Relaxed structures: Ba2PtSi

In Ba2PtSi, one Ba atom in 16 (next to 6 Ba, 3 Pt and 4 Si) was replaced by Rb, Sr or Cs. All runs used one cell of 32 atoms, in which the atoms and the lattice relaxed.

Rb substituting for Ba (next to 6 Ba, 3 Pt and 4 Si) in Ba2PtSi (Amm2), 1 in 16, relaxed in r2SCAN:
{"group": "Cmm2", "cell": {"a": 10.296, "b": 18.054, "c": 10.856}, "sites": [["Ba", "2b", 0, 0.5, 0.9987], ["Ba", "4c", 0.25, 0.25, 0.5017], ["Ba", "4d", 0.2455, 0.5, 0.5041], ["Ba", "4e", 0, 0.1214, 0.7066], ["Ba", "4e", 0, 0.252, 0.0002], ["Ba", "4e", 0, 0.3737, 0.6942], ["Ba", "8f", 0.2443, 0.1233, 0.2001], ["Pt", "2a", 0, 0, 0.336], ["Pt", "2b", 0, 0.5, 0.3057], ["Pt", "4c", 0.25, 0.25, 0.8073], ["Pt", "4d", 0.243, 0.5, 0.8088], ["Pt", "4e", 0, 0.2495, 0.3057], ["Rb", "2a", 0, 0, 0.01], ["Si", "4e", 0, 0.1278, 0.3922], ["Si", "4e", 0, 0.3746, 0.3777], ["Si", "8f", 0.2437, 0.3746, 0.8808]]}

Rb substituting for Ba (next to 6 Ba, 3 Pt and 4 Si) in Ba2PtSi (Amm2), 1 in 16, relaxed in PBEsol:
{"group": "Cmm2", "cell": {"a": 10.072, "b": 17.812, "c": 10.76}, "sites": [["Ba", "2b", 0, 0.5, 0.9983], ["Ba", "4c", 0.25, 0.25, 0.5009], ["Ba", "4d", 0.2457, 0.5, 0.5035], ["Ba", "4e", 0, 0.122, 0.7058], ["Ba", "4e", 0, 0.2517, 0.9994], ["Ba", "4e", 0, 0.3738, 0.694], ["Ba", "8f", 0.2448, 0.1233, 0.2005], ["Pt", "2a", 0, 0, 0.3326], ["Pt", "2b", 0, 0.5, 0.304], ["Pt", "4c", 0.25, 0.25, 0.8056], ["Pt", "4d", 0.2429, 0.5, 0.8066], ["Pt", "4e", 0, 0.2497, 0.3039], ["Rb", "2a", 0, 0, 0.0089], ["Si", "4e", 0, 0.1279, 0.3941], ["Si", "4e", 0, 0.3747, 0.3814], ["Si", "8f", 0.2434, 0.3747, 0.8837]]}

Sr substituting for Ba (next to 6 Ba, 3 Pt and 4 Si) in Ba2PtSi (Amm2), 1 in 16, relaxed in r2SCAN:
{"group": "Cmm2", "cell": {"a": 10.227, "b": 18.07, "c": 10.81}, "sites": [["Ba", "2b", 0, 0.5, 0.0021], ["Ba", "4c", 0.25, 0.25, 0.5011], ["Ba", "4d", 0.2491, 0, 0.5029], ["Ba", "4e", 0, 0.1257, 0.699], ["Ba", "4e", 0, 0.2489, 0.0039], ["Ba", "4e", 0, 0.3745, 0.7017], ["Ba", "8f", 0.2489, 0.1237, 0.1998], ["Pt", "2a", 0, 0, 0.3023], ["Pt", "2b", 0, 0.5, 0.3107], ["Pt", "4c", 0.25, 0.25, 0.8115], ["Pt", "4d", 0.2465, 0, 0.8123], ["Pt", "4e", 0, 0.2498, 0.3118], ["Si", "4e", 0, 0.1238, 0.3832], ["Si", "4e", 0, 0.3751, 0.3852], ["Si", "8f", 0.2481, 0.1249, 0.8851], ["Sr", "2a", 0, 0, 0.9913]]}

Sr substituting for Ba (next to 6 Ba, 3 Pt and 4 Si) in Ba2PtSi (Amm2), 1 in 16, relaxed in PBEsol:
{"group": "Cmm2", "cell": {"a": 10.018, "b": 17.843, "c": 10.693}, "sites": [["Ba", "2b", 0, 0.5, 0.0013], ["Ba", "4c", 0.25, 0.25, 0.5011], ["Ba", "4d", 0.2493, 0, 0.5025], ["Ba", "4e", 0, 0.1257, 0.6986], ["Ba", "4e", 0, 0.249, 0.0031], ["Ba", "4e", 0, 0.3744, 0.7012], ["Ba", "8f", 0.2492, 0.124, 0.1999], ["Pt", "2a", 0, 0, 0.3019], ["Pt", "2b", 0, 0.5, 0.3093], ["Pt", "4c", 0.25, 0.25, 0.8099], ["Pt", "4d", 0.2469, 0, 0.81], ["Pt", "4e", 0, 0.2499, 0.3097], ["Si", "4e", 0, 0.124, 0.3855], ["Si", "4e", 0, 0.3751, 0.3877], ["Si", "8f", 0.2482, 0.1248, 0.8872], ["Sr", "2a", 0, 0, 0.9916]]}

Cs substituting for Ba (next to 6 Ba, 3 Pt and 4 Si) in Ba2PtSi (Amm2), 1 in 16, relaxed in r2SCAN:
{"group": "Cmm2", "cell": {"a": 10.327, "b": 18.061, "c": 10.859}, "sites": [["Ba", "2b", 0, 0.5, 0.9982], ["Ba", "4c", 0.25, 0.25, 0.5024], ["Ba", "4d", 0.2437, 0.5, 0.5038], ["Ba", "4e", 0, 0.1204, 0.7069], ["Ba", "4e", 0, 0.2524, 0.9985], ["Ba", "4e", 0, 0.3738, 0.693], ["Ba", "8f", 0.2453, 0.1243, 0.2003], ["Cs", "2a", 0, 0, 0.0209], ["Pt", "2a", 0, 0, 0.3442], ["Pt", "2b", 0, 0.5, 0.3049], ["Pt", "4c", 0.25, 0.25, 0.8059], ["Pt", "4d", 0.2416, 0.5, 0.8073], ["Pt", "4e", 0, 0.2495, 0.3041], ["Si", "4e", 0, 0.1288, 0.3929], ["Si", "4e", 0, 0.3744, 0.3767], ["Si", "8f", 0.2422, 0.3744, 0.8796]]}

Cs substituting for Ba (next to 6 Ba, 3 Pt and 4 Si) in Ba2PtSi (Amm2), 1 in 16, relaxed in PBEsol:
{"group": "Cmm2", "cell": {"a": 10.101, "b": 17.828, "c": 10.752}, "sites": [["Ba", "2b", 0, 0.5, 0.998], ["Ba", "4c", 0.25, 0.25, 0.5013], ["Ba", "4d", 0.2444, 0.5, 0.5033], ["Ba", "4e", 0, 0.1213, 0.7064], ["Ba", "4e", 0, 0.2518, 0.9982], ["Ba", "4e", 0, 0.3739, 0.6932], ["Ba", "8f", 0.2454, 0.1241, 0.2004], ["Cs", "2a", 0, 0, 0.0184], ["Pt", "2a", 0, 0, 0.3385], ["Pt", "2b", 0, 0.5, 0.3034], ["Pt", "4c", 0.25, 0.25, 0.8043], ["Pt", "4d", 0.2419, 0.5, 0.8058], ["Pt", "4e", 0, 0.2497, 0.3029], ["Si", "4e", 0, 0.1286, 0.3946], ["Si", "4e", 0, 0.3746, 0.3802], ["Si", "8f", 0.2425, 0.3745, 0.8827]]}
